Relaxed structures: In5Bi

In In5Bi, every In atom was replaced by Ga or Sn. Each began in the structure of In5Bi, and the atoms and the lattice relaxed within its symmetry.

Sn5Bi (R-3m), held on the lattice of In5Bi, relaxed in PBE (VASP):
{"group": "R-3m", "cell": {"a": 5.198, "c": 25.435}, "sites": [["Bi", "3a", 0, 0, 0], ["Sn", "3b", 0, 0, 0.5], ["Sn", "6c", 0, 0, 0.1287], ["Sn", "6c", 0, 0, 0.3794]]}
